Relaxed structures: ThOsSi3

Films of ThOsSi3 with (100) faces were cut to different thicknesses. Each has the bulk's composition, and bare surfaces. Indices refer to the conventional cell of the ordered crystal (I4mm). The in-plane lattice was held at the bulk's, and all atoms relaxed.

ThOsSi3 (I4mm), relaxed in r2SCAN:
{"group": "I4mm", "cell": {"a": 4.242, "c": 9.952}, "sites": [["Os", "2a", 0, 0, 0.3449], ["Si", "2a", 0, 0, 0.5813], ["Si", "4b", 0, 0.5, 0.237], ["Th", "2a", 0, 0, 0.0059]]}

ThOsSi3 (I4mm), relaxed in PBEsol:
{"group": "I4mm", "cell": {"a": 4.215, "c": 9.882}, "sites": [["Os", "2a", 0, 0, 0.3461], ["Si", "2a", 0, 0, 0.5833], ["Si", "4b", 0, 0.5, 0.2365], ["Th", "2a", 0, 0, 0.0036]]}

The (100) surface of ThOsSi3 (I4mm), 6.3 Å film, relaxed in r2SCAN:
15
Lattice="4.2422 0 0 0 9.9521 0 0 0 17.2148" pbc="T T F"
Si 0 2.605 6.444
Si 0 7.599 6.426
Si 2.121 9.092 6.417
Os 2.121 1.538 6.562
Th 2.121 4.963 6.688
Si 2.121 2.557 8.607
Si 0 4.153 8.607
Os 0 6.538 8.607
Si 2.121 7.651 8.607
Th 0 9.93 8.607
Th 2.121 4.963 10.527
Os 2.121 1.538 10.653
Si 0 2.605 10.771
Si 0 7.599 10.789
Si 2.121 9.092 10.798

The (100) surface of ThOsSi3 (I4mm), 6.3 Å film, relaxed in PBEsol:
15
Lattice="4.2147 0 0 0 9.8815 0 0 0 17.2148" pbc="T T F"
Si 0 7.533 6.431
Si 2.107 9.004 6.429
Si 0 2.599 6.467
Os 2.107 1.513 6.568
Th 2.107 4.96 6.711
Th 0 0.003 8.607
Si 2.107 2.553 8.607
Si 0 4.098 8.607
Os 0 6.479 8.607
Si 2.107 7.607 8.607
Th 2.107 4.96 10.504
Os 2.107 1.513 10.647
Si 0 2.599 10.747
Si 0 7.533 10.784
Si 2.107 9.004 10.786

The (100) surface of ThOsSi3 (I4mm), 8.4 Å film, relaxed in r2SCAN:
20
Lattice="4.2422 0 0 0 9.9521 0 0 0 19.3222" pbc="T T F"
Si 0 2.603 6.422
Si 0 7.638 6.444
Si 2.121 9.077 6.387
Os 2.121 1.517 6.587
Th 2.121 4.904 6.733
Th 0 0.019 8.511
Si 2.121 2.587 8.63
Os 0 6.525 8.595
Si 2.121 7.62 8.552
Si 0 4.165 8.664
Os 2.121 1.549 10.728
Si 0 7.563 10.692
Si 2.121 9.141 10.658
Si 0 2.644 10.77
Th 2.121 4.995 10.811
Th 0 9.88 12.589
Os 0 6.493 12.735
Si 2.121 2.662 12.879
Si 0 4.101 12.935
Si 2.121 7.579 12.9

The (100) surface of ThOsSi3 (I4mm), 8.4 Å film, relaxed in PBEsol:
20
Lattice="4.2147 0 0 0 9.8815 0 0 0 19.3222" pbc="T T F"
Si 0 7.564 6.439
Si 2.107 8.991 6.391
Si 0 2.603 6.465
Os 2.107 1.494 6.602
Th 2.107 4.917 6.767
Th 0 0.03 8.512
Si 2.107 2.576 8.64
Os 0 6.465 8.591
Si 2.107 7.575 8.558
Si 0 4.11 8.681
Si 2.107 9.051 10.642
Os 2.107 1.524 10.731
Si 0 7.517 10.682
Si 0 2.634 10.764
Th 2.107 4.971 10.81
Th 0 9.857 12.555
Os 0 6.434 12.72
Si 2.107 2.623 12.883
Si 0 4.051 12.931
Si 2.107 7.544 12.857

The (100) surface of ThOsSi3 (I4mm), 10.5 Å film, relaxed in r2SCAN:
25
Lattice="4.2422 0 0 0 9.9521 0 0 0 21.4296" pbc="T T F"
Si 0 2.595 6.416
Si 0 7.605 6.44
Si 2.121 9.06 6.4
Os 2.121 1.505 6.556
Th 2.121 4.934 6.684
Th 0 9.939 8.538
Si 2.121 2.581 8.584
Si 0 4.161 8.6
Os 0 6.527 8.619
Si 2.121 7.619 8.56
Os 2.121 1.58 10.715
Si 0 2.627 10.715
Th 2.121 4.959 10.715
Si 0 7.61 10.715
Si 2.121 9.201 10.715
Si 2.121 2.581 12.845
Si 0 4.161 12.829
Os 0 6.527 12.811
Si 2.121 7.619 12.869
Th 0 9.939 12.892
Th 2.121 4.934 14.746
Os 2.121 1.505 14.874
Si 0 2.595 15.014
Si 0 7.605 14.99
Si 2.121 9.06 15.03

The (100) surface of ThOsSi3 (I4mm), 10.5 Å film, relaxed in PBEsol:
25
Lattice="4.2147 0 0 0 9.8815 0 0 0 21.4296" pbc="T T F"
Si 2.107 8.97 6.421
Si 0 2.594 6.46
Si 0 7.535 6.456
Os 2.107 1.479 6.572
Th 2.107 4.945 6.726
Th 0 0.007 8.547
Si 2.107 2.57 8.595
Si 0 4.106 8.618
Os 0 6.467 8.631
Si 2.107 7.575 8.592
Os 2.107 1.558 10.715
Si 0 2.607 10.715
Th 2.107 4.934 10.715
Si 0 7.568 10.715
Si 2.107 9.118 10.715
Si 2.107 2.57 12.835
Si 0 4.106 12.812
Os 0 6.467 12.798
Si 2.107 7.575 12.838
Th 0 0.007 12.883
Th 2.107 4.945 14.704
Os 2.107 1.479 14.858
Si 0 2.594 14.97
Si 0 7.535 14.974
Si 2.107 8.97 15.009

The (100) surface of ThOsSi3 (I4mm), 12.6 Å film, relaxed in r2SCAN:
30
Lattice="4.2422 0 0 0 9.9521 0 0 0 23.5371" pbc="T T F"
Si 2.121 9.056 6.349
Si 0 2.585 6.392
Si 0 7.605 6.418
Os 2.121 1.501 6.561
Th 2.121 4.916 6.685
Si 2.121 7.62 8.543
Th 0 9.948 8.497
Si 2.121 2.583 8.595
Si 0 4.154 8.6
Os 0 6.524 8.594
Os 2.121 1.567 10.721
Si 0 2.632 10.698
Th 2.121 4.951 10.74
Si 0 7.604 10.686
Si 2.121 9.177 10.657
Os 0 6.543 12.816
Si 2.121 7.608 12.839
Th 0 9.927 12.797
Si 2.121 2.628 12.852
Si 0 4.201 12.88
Os 2.121 1.548 14.943
Si 0 7.559 14.942
Si 2.121 9.13 14.937
Si 0 2.644 14.994
Th 2.121 4.972 15.04
Th 0 9.892 16.852
Os 0 6.477 16.977
Si 2.121 2.629 17.119
Si 2.121 7.561 17.145
Si 0 4.08 17.188

The (100) surface of ThOsSi3 (I4mm), 12.6 Å film, relaxed in PBEsol:
30
Lattice="4.2147 0 0 0 9.8815 0 0 0 23.5371" pbc="T T F"
Si 0 2.586 6.449
Si 0 7.536 6.436
Si 2.107 8.967 6.375
Os 2.107 1.475 6.589
Th 2.107 4.928 6.734
Th 0 0.013 8.513
Si 2.107 2.572 8.617
Si 0 4.099 8.627
Os 0 6.464 8.608
Si 2.107 7.576 8.57
Os 2.107 1.544 10.733
Si 0 2.614 10.717
Th 2.107 4.933 10.747
Si 0 7.557 10.689
Si 2.107 9.093 10.66
Si 2.107 2.616 12.848
Os 0 6.485 12.804
Si 2.107 7.555 12.82
Th 0 9.874 12.79
Si 0 4.152 12.877
Os 2.107 1.523 14.929
Si 0 7.513 14.92
Si 2.107 9.04 14.91
Si 0 2.635 14.967
Th 2.107 4.954 15.024
Th 0 9.868 16.803
Os 0 6.416 16.948
Si 2.107 2.595 17.102
Si 2.107 7.526 17.088
Si 0 4.026 17.162
